Computed properties of LiInI4 (P-3m1)

This crystal was derived from CuInI4 (P-3m1; itself made from CdI2 by substitution) by replacing Cu by Li.

Quantum ESPRESSO relaxed the cell in PBE+D3(BJ), with GBRV 1.5 ultrasoft PBE pseudopotentials, cutoffs of 50 Ry for the orbitals and 400 Ry for the density, and Gaussian smearing of 0.1 eV.

Computing times, on virtual CPUs of a shared server
Method | k-points | One run
PBE+D3(BJ) (Quantum ESPRESSO) | 10×10×1 | 85 s on 8 CPUs
One run is the wall time to compute the 12-atom cell from scratch, at fixed geometry with those k-points, plus any analysis of its bands, orbitals and charges, which differs between methods.

The density of states is a broadened average over interpolated bands, and can be 20% or more from the value at the Fermi level itself. The formation energy's elemental references include the I2 molecule.

Trigonal, P-3m1 (No. 164), with a = 4.239 Å, c = 24.777 Å
Li 1a (0, 0, 0), 1b (0, 0, 1/2)
In 2d (1/3, 2/3, 0.2511)
I 2c (0, 0, 0.3244), 2d (2/3, 1/3, 0.4368), 2d (2/3, 1/3, 0.1766), 2d (1/3, 2/3, 0.0627)

Property | PBE+D3(BJ)
Formation energy (eV/atom) | −0.864
Volume per atom (Å³) | 32.13
Density of states within 0.4 eV of E_F (states/eV per atom) | 0.66

It has no band gap in PBE+D3(BJ), and the states at the Fermi level are mainly I p.